Relaxed structures: CeP

In CeP, one P atom in 16 was replaced by O or Se. All runs used one cell of 32 atoms, in which the atoms and the lattice relaxed.

CeP (Fm-3m), spin-polarized, relaxed in PBEsol (VASP):
{"group": "Fm-3m", "cell": {"a": 5.711}, "sites": [["Ce", "4a", 0, 0, 0], ["P", "4b", 0, 0, 0.5]]}

O substituting for P in CeP (Fm-3m), 1 in 16, spin-polarized, relaxed in PBEsol (VASP):
{"group": "Im-3m", "cell": {"a": 11.335}, "sites": [["Ce", "8c", 0.25, 0.25, 0.25], ["Ce", "12d", 0, 0.25, 0.5], ["Ce", "12e", 0, 0, 0.2385], ["O", "2a", 0, 0, 0], ["P", "6b", 0, 0, 0.5], ["P", "24h", 0, 0.2493, 0.2493]]}
